Relaxed structures: C10H9NO2

Hydrostatic pressure was applied to C10H9NO2. The atoms and the lattice relaxed at each pressure.

C10H9NO2 (P21), relaxed in r2SCAN+D3(BJ) (our DFT code) (doubtful: two programs disagree under rVV10):
{"group": "P2_1", "cell": {"a": 7.297, "b": 4.331, "c": 13.263, "beta": 97.99}, "sites": [["C", "2a", 0.0526, 0.9529, 0.2043], ["C", "2a", 0.1085, 0.2519, 0.8291], ["C", "2a", 0.1362, 0.4562, 0.6695], ["C", "2a", 0.1548, 0.0904, 0.9187], ["C", "2a", 0.155, 0.2762, 0.3586], ["C", "2a", 0.2212, 0.2498, 0.7526], ["C", "2a", 0.3184, 0.1058, 0.4168], ["C", "2a", 0.3196, 0.9224, 0.9298], ["C", "2a", 0.3832, 0.0808, 0.7624], ["C", "2a", 0.4316, 0.9158, 0.8527], ["H", "2a", 0.0689, 0.095, 0.9789], ["H", "2a", 0.0778, 0.398, 0.411], ["H", "2a", 0.2016, 0.4422, 0.3057], ["H", "2a", 0.2714, 0.9372, 0.4686], ["H", "2a", 0.3605, 0.7955, 0.9996], ["H", "2a", 0.3987, 0.9894, 0.3647], ["H", "2a", 0.4086, 0.2696, 0.4619], ["H", "2a", 0.4421, 0.2813, 0.1375], ["H", "2a", 0.4688, 0.075, 0.702], ["N", "2a", 0.0262, 0.0691, 0.2989], ["O", "2a", 0.1845, 0.0111, 0.1608], ["O", "2a", 0.191, 0.5238, 0.5904]]}

C10H9NO2 (P21), relaxed in rVV10 (our DFT code) (doubtful: two programs disagree under rVV10):
{"group": "P2_1", "cell": {"a": 7.31, "b": 4.307, "c": 13.258, "beta": 97.57}, "sites": [["C", "2a", 0.0532, 0.9506, 0.2042], ["C", "2a", 0.11, 0.2516, 0.8289], ["C", "2a", 0.1371, 0.4587, 0.6682], ["C", "2a", 0.1576, 0.0893, 0.919], ["C", "2a", 0.1586, 0.2763, 0.3599], ["C", "2a", 0.2235, 0.2521, 0.7515], ["C", "2a", 0.3213, 0.1016, 0.4182], ["C", "2a", 0.3242, 0.9227, 0.9298], ["C", "2a", 0.3872, 0.0845, 0.7611], ["C", "2a", 0.437, 0.9184, 0.852], ["H", "2a", 0.0715, 0.0922, 0.98], ["H", "2a", 0.0815, 0.4012, 0.4128], ["H", "2a", 0.2068, 0.4435, 0.3066], ["H", "2a", 0.2729, 0.9323, 0.4707], ["H", "2a", 0.3657, 0.7953, 0.0001], ["H", "2a", 0.4019, 0.9818, 0.3658], ["H", "2a", 0.4125, 0.2666, 0.4633], ["H", "2a", 0.4353, 0.2849, 0.1387], ["H", "2a", 0.4736, 0.0806, 0.7002], ["N", "2a", 0.0278, 0.069, 0.2998], ["O", "2a", 0.1867, 0.0064, 0.1596], ["O", "2a", 0.1925, 0.5299, 0.5881]]}

C10H9NO2 (P21), relaxed in BEEF-vdW (VASP):
{"group": "P2_1", "cell": {"a": 7.393, "b": 4.581, "c": 13.795, "beta": 98.19}, "sites": [["C", "2a", 0.0508, 0.956, 0.2057], ["C", "2a", 0.1089, 0.2665, 0.8287], ["C", "2a", 0.1364, 0.4445, 0.6726], ["C", "2a", 0.1532, 0.2478, 0.3595], ["C", "2a", 0.1544, 0.1185, 0.9165], ["C", "2a", 0.2206, 0.2563, 0.755], ["C", "2a", 0.3106, 0.0801, 0.4183], ["C", "2a", 0.3166, 0.9557, 0.9286], ["C", "2a", 0.3805, 0.0936, 0.7661], ["C", "2a", 0.4278, 0.9421, 0.8545], ["H", "2a", 0.0692, 0.1283, 0.974], ["H", "2a", 0.0749, 0.3651, 0.4083], ["H", "2a", 0.2047, 0.404, 0.3102], ["H", "2a", 0.2595, 0.9236, 0.4676], ["H", "2a", 0.3558, 0.8386, 0.9966], ["H", "2a", 0.3909, 0.9652, 0.3698], ["H", "2a", 0.4003, 0.2331, 0.4625], ["H", "2a", 0.4484, 0.3128, 0.1349], ["H", "2a", 0.4654, 0.0827, 0.7084], ["N", "2a", 0.0252, 0.0561, 0.2986], ["O", "2a", 0.1814, 0.0183, 0.1637], ["O", "2a", 0.1916, 0.5006, 0.5952]]}

C10H9NO2 (P21), at 1 GPa, relaxed in r2SCAN+D3(BJ) (our DFT code) (doubtful: two programs disagree under rVV10):
{"group": "P2_1", "cell": {"a": 7.249, "b": 4.122, "c": 13.07, "beta": 97.21}, "sites": [["C", "2a", 0.0621, 0.945, 0.205], ["C", "2a", 0.1027, 0.2446, 0.83], ["C", "2a", 0.1332, 0.4609, 0.6687], ["C", "2a", 0.1492, 0.0807, 0.9215], ["C", "2a", 0.1633, 0.2864, 0.36], ["C", "2a", 0.2193, 0.2484, 0.7532], ["C", "2a", 0.3185, 0.9159, 0.9344], ["C", "2a", 0.3258, 0.108, 0.419], ["C", "2a", 0.3854, 0.081, 0.7645], ["C", "2a", 0.4342, 0.914, 0.857], ["H", "2a", 0.06, 0.0821, 0.9819], ["H", "2a", 0.0853, 0.4175, 0.4128], ["H", "2a", 0.2122, 0.4577, 0.3058], ["H", "2a", 0.2774, 0.9341, 0.4724], ["H", "2a", 0.3597, 0.7881, 0.0059], ["H", "2a", 0.4072, 0.9832, 0.3665], ["H", "2a", 0.4161, 0.2812, 0.4636], ["H", "2a", 0.4362, 0.2811, 0.1321], ["H", "2a", 0.4741, 0.0776, 0.7039], ["N", "2a", 0.0337, 0.0702, 0.3003], ["O", "2a", 0.1904, 0.5363, 0.5889], ["O", "2a", 0.1987, 0.9955, 0.1621]]}

C10H9NO2 (P21), at 1 GPa, relaxed in rVV10 (our DFT code) (doubtful: two programs disagree under rVV10):
{"group": "P2_1", "cell": {"a": 7.283, "b": 4.107, "c": 13.1, "beta": 96.81}, "sites": [["C", "2a", 0.0631, 0.9422, 0.2048], ["C", "2a", 0.103, 0.2441, 0.8298], ["C", "2a", 0.133, 0.4625, 0.6677], ["C", "2a", 0.1503, 0.0791, 0.9215], ["C", "2a", 0.1666, 0.2856, 0.3609], ["C", "2a", 0.2202, 0.2507, 0.7523], ["C", "2a", 0.3209, 0.9164, 0.9342], ["C", "2a", 0.3285, 0.1044, 0.4199], ["C", "2a", 0.3875, 0.0854, 0.7636], ["C", "2a", 0.4373, 0.9176, 0.8563], ["H", "2a", 0.0607, 0.0778, 0.9822], ["H", "2a", 0.0888, 0.4191, 0.4141], ["H", "2a", 0.2166, 0.4581, 0.3064], ["H", "2a", 0.2795, 0.9304, 0.4741], ["H", "2a", 0.3623, 0.7881, 0.0059], ["H", "2a", 0.4101, 0.9765, 0.3672], ["H", "2a", 0.4193, 0.2797, 0.464], ["H", "2a", 0.4321, 0.286, 0.1332], ["H", "2a", 0.4768, 0.0843, 0.7026], ["N", "2a", 0.0358, 0.0688, 0.301], ["O", "2a", 0.1906, 0.541, 0.5872], ["O", "2a", 0.2005, 0.9915, 0.1609]]}

C10H9NO2 (P21), at 1 GPa, relaxed in BEEF-vdW (VASP):
{"group": "P2_1", "cell": {"a": 7.337, "b": 4.364, "c": 13.527, "beta": 97.65}, "sites": [["C", "2a", 0.0565, 0.9498, 0.2058], ["C", "2a", 0.1057, 0.2563, 0.8289], ["C", "2a", 0.1357, 0.4519, 0.6713], ["C", "2a", 0.1507, 0.1, 0.9179], ["C", "2a", 0.1578, 0.2645, 0.3599], ["C", "2a", 0.2207, 0.2538, 0.7544], ["C", "2a", 0.3168, 0.9373, 0.9307], ["C", "2a", 0.3182, 0.0927, 0.4185], ["C", "2a", 0.384, 0.0901, 0.766], ["C", "2a", 0.4313, 0.9311, 0.8559], ["H", "2a", 0.0623, 0.1035, 0.9756], ["H", "2a", 0.0794, 0.387, 0.4103], ["H", "2a", 0.2078, 0.4279, 0.3087], ["H", "2a", 0.2692, 0.9298, 0.4701], ["H", "2a", 0.356, 0.8145, 0.9997], ["H", "2a", 0.3984, 0.9723, 0.3684], ["H", "2a", 0.4083, 0.2561, 0.4618], ["H", "2a", 0.442, 0.3014, 0.1332], ["H", "2a", 0.4713, 0.0835, 0.7077], ["N", "2a", 0.0294, 0.061, 0.2996], ["O", "2a", 0.1906, 0.0072, 0.1635], ["O", "2a", 0.1929, 0.5178, 0.593]]}

C10H9NO2 (P21), at 2 GPa, relaxed in r2SCAN+D3(BJ) (our DFT code):
{"group": "P2_1", "cell": {"a": 7.218, "b": 3.988, "c": 12.958, "beta": 96.71}, "sites": [["C", "2a", 0.0652, 0.9412, 0.2051], ["C", "2a", 0.1016, 0.2407, 0.8306], ["C", "2a", 0.1325, 0.4631, 0.6679], ["C", "2a", 0.1482, 0.075, 0.9232], ["C", "2a", 0.167, 0.293, 0.3606], ["C", "2a", 0.2198, 0.2472, 0.7532], ["C", "2a", 0.3199, 0.9117, 0.9368], ["C", "2a", 0.3299, 0.1096, 0.4194], ["C", "2a", 0.388, 0.0799, 0.7651], ["C", "2a", 0.4373, 0.9122, 0.8589], ["H", "2a", 0.0573, 0.0743, 0.9837], ["H", "2a", 0.0891, 0.4295, 0.4141], ["H", "2a", 0.2166, 0.4687, 0.3056], ["H", "2a", 0.2817, 0.9315, 0.474], ["H", "2a", 0.3613, 0.783, 0.0092], ["H", "2a", 0.4117, 0.9802, 0.3662], ["H", "2a", 0.4203, 0.2899, 0.4633], ["H", "2a", 0.4313, 0.28, 0.1297], ["H", "2a", 0.4779, 0.0766, 0.7041], ["N", "2a", 0.0365, 0.0708, 0.3011], ["O", "2a", 0.1906, 0.543, 0.5875], ["O", "2a", 0.2039, 0.9883, 0.1622]]}

C10H9NO2 (P21), at 2 GPa, relaxed in rVV10 (our DFT code):
{"group": "P2_1", "cell": {"a": 7.255, "b": 3.982, "c": 13.004, "beta": 96.41}, "sites": [["C", "2a", 0.066, 0.9389, 0.2049], ["C", "2a", 0.1018, 0.2405, 0.8304], ["C", "2a", 0.1321, 0.4644, 0.6671], ["C", "2a", 0.1492, 0.0739, 0.9231], ["C", "2a", 0.17, 0.2919, 0.3614], ["C", "2a", 0.2203, 0.2496, 0.7526], ["C", "2a", 0.3218, 0.9124, 0.9365], ["C", "2a", 0.3321, 0.1062, 0.4205], ["C", "2a", 0.3896, 0.0842, 0.7645], ["C", "2a", 0.4397, 0.9157, 0.8584], ["H", "2a", 0.0579, 0.0707, 0.9839], ["H", "2a", 0.0923, 0.4308, 0.4151], ["H", "2a", 0.2209, 0.468, 0.3062], ["H", "2a", 0.2831, 0.929, 0.4759], ["H", "2a", 0.3635, 0.7832, 0.0091], ["H", "2a", 0.414, 0.973, 0.3675], ["H", "2a", 0.4231, 0.2883, 0.4639], ["H", "2a", 0.4281, 0.2847, 0.1307], ["H", "2a", 0.4799, 0.0831, 0.7032], ["N", "2a", 0.0385, 0.0695, 0.3017], ["O", "2a", 0.1904, 0.5467, 0.5861], ["O", "2a", 0.2054, 0.9847, 0.1611]]}

C10H9NO2 (P21), at 2 GPa, relaxed in BEEF-vdW (VASP):
{"group": "P2_1", "cell": {"a": 7.297, "b": 4.201, "c": 13.366, "beta": 97.1}, "sites": [["C", "2a", 0.0595, 0.9462, 0.2057], ["C", "2a", 0.1048, 0.2513, 0.8296], ["C", "2a", 0.1355, 0.4544, 0.6702], ["C", "2a", 0.1504, 0.0928, 0.9199], ["C", "2a", 0.1608, 0.2744, 0.3603], ["C", "2a", 0.2214, 0.2511, 0.7542], ["C", "2a", 0.3189, 0.9296, 0.9333], ["C", "2a", 0.3228, 0.0979, 0.4181], ["C", "2a", 0.3869, 0.0862, 0.7662], ["C", "2a", 0.435, 0.9252, 0.8575], ["H", "2a", 0.0609, 0.0958, 0.9784], ["H", "2a", 0.0824, 0.4006, 0.412], ["H", "2a", 0.21, 0.4442, 0.3081], ["H", "2a", 0.275, 0.9296, 0.4712], ["H", "2a", 0.3587, 0.8054, 0.0034], ["H", "2a", 0.4027, 0.9732, 0.3668], ["H", "2a", 0.4133, 0.2688, 0.4606], ["H", "2a", 0.4365, 0.2951, 0.1312], ["H", "2a", 0.4754, 0.0801, 0.7072], ["N", "2a", 0.0318, 0.0631, 0.3003], ["O", "2a", 0.1935, 0.5249, 0.5911], ["O", "2a", 0.1962, 0.9997, 0.1632]]}

C10H9NO2 (P21), at 4 GPa, relaxed in r2SCAN+D3(BJ) (our DFT code):
{"group": "P2_1", "cell": {"a": 7.186, "b": 3.789, "c": 12.835, "beta": 95.92}, "sites": [["C", "2a", 0.0687, 0.9363, 0.2049], ["C", "2a", 0.101, 0.2374, 0.8317], ["C", "2a", 0.1305, 0.4641, 0.6665], ["C", "2a", 0.1488, 0.0715, 0.9258], ["C", "2a", 0.173, 0.3, 0.3614], ["C", "2a", 0.2202, 0.2454, 0.753], ["C", "2a", 0.3234, 0.9103, 0.9401], ["C", "2a", 0.336, 0.1089, 0.4197], ["C", "2a", 0.3908, 0.0776, 0.7655], ["C", "2a", 0.4418, 0.9117, 0.8611], ["H", "2a", 0.0567, 0.0696, 0.987], ["H", "2a", 0.0956, 0.4451, 0.4158], ["H", "2a", 0.2239, 0.4824, 0.3054], ["H", "2a", 0.2885, 0.9239, 0.4758], ["H", "2a", 0.3659, 0.7822, 0.0137], ["H", "2a", 0.4188, 0.9729, 0.3659], ["H", "2a", 0.4246, 0.2808, 0.127], ["H", "2a", 0.4257, 0.3015, 0.4625], ["H", "2a", 0.4812, 0.0712, 0.7034], ["N", "2a", 0.0409, 0.0701, 0.3022], ["O", "2a", 0.1887, 0.5487, 0.585], ["O", "2a", 0.2099, 0.9778, 0.1619]]}

C10H9NO2 (P21), at 4 GPa, relaxed in rVV10 (our DFT code):
{"group": "P2_1", "cell": {"a": 7.221, "b": 3.796, "c": 12.893, "beta": 95.65}, "sites": [["C", "2a", 0.0694, 0.9339, 0.2047], ["C", "2a", 0.1011, 0.2378, 0.8316], ["C", "2a", 0.1304, 0.4644, 0.666], ["C", "2a", 0.1496, 0.0721, 0.9259], ["C", "2a", 0.1752, 0.2983, 0.362], ["C", "2a", 0.2207, 0.2473, 0.7526], ["C", "2a", 0.3247, 0.9119, 0.9399], ["C", "2a", 0.3376, 0.106, 0.4206], ["C", "2a", 0.392, 0.081, 0.765], ["C", "2a", 0.4436, 0.9149, 0.8607], ["H", "2a", 0.0574, 0.0695, 0.9874], ["H", "2a", 0.0975, 0.445, 0.4166], ["H", "2a", 0.2272, 0.4809, 0.3059], ["H", "2a", 0.2894, 0.9234, 0.4777], ["H", "2a", 0.3673, 0.7839, 0.0137], ["H", "2a", 0.4203, 0.9656, 0.3671], ["H", "2a", 0.4222, 0.2849, 0.1278], ["H", "2a", 0.4281, 0.3001, 0.4626], ["H", "2a", 0.4828, 0.0763, 0.7027], ["N", "2a", 0.0423, 0.0686, 0.3026], ["O", "2a", 0.1889, 0.5505, 0.5839], ["O", "2a", 0.2117, 0.9731, 0.1611]]}

C10H9NO2 (P21), at 4 GPa, relaxed in BEEF-vdW (VASP):
{"group": "P2_1", "cell": {"a": 7.242, "b": 3.994, "c": 13.075, "beta": 96.77}, "sites": [["C", "2a", 0.0639, 0.9396, 0.2054], ["C", "2a", 0.1029, 0.2411, 0.8303], ["C", "2a", 0.1346, 0.4643, 0.6691], ["C", "2a", 0.1484, 0.0726, 0.922], ["C", "2a", 0.166, 0.2927, 0.3604], ["C", "2a", 0.2218, 0.2497, 0.7539], ["C", "2a", 0.3199, 0.9089, 0.9358], ["C", "2a", 0.3292, 0.1104, 0.4192], ["C", "2a", 0.3902, 0.0831, 0.7663], ["C", "2a", 0.4386, 0.913, 0.8592], ["H", "2a", 0.0566, 0.0692, 0.9811], ["H", "2a", 0.0879, 0.4286, 0.4131], ["H", "2a", 0.2155, 0.4672, 0.3059], ["H", "2a", 0.2819, 0.9387, 0.475], ["H", "2a", 0.36, 0.7774, 0.007], ["H", "2a", 0.4086, 0.9757, 0.367], ["H", "2a", 0.4206, 0.2928, 0.4604], ["H", "2a", 0.4306, 0.2821, 0.1293], ["H", "2a", 0.4805, 0.0818, 0.7063], ["N", "2a", 0.0354, 0.0701, 0.3009], ["O", "2a", 0.1935, 0.5457, 0.5888], ["O", "2a", 0.204, 0.9847, 0.1628]]}
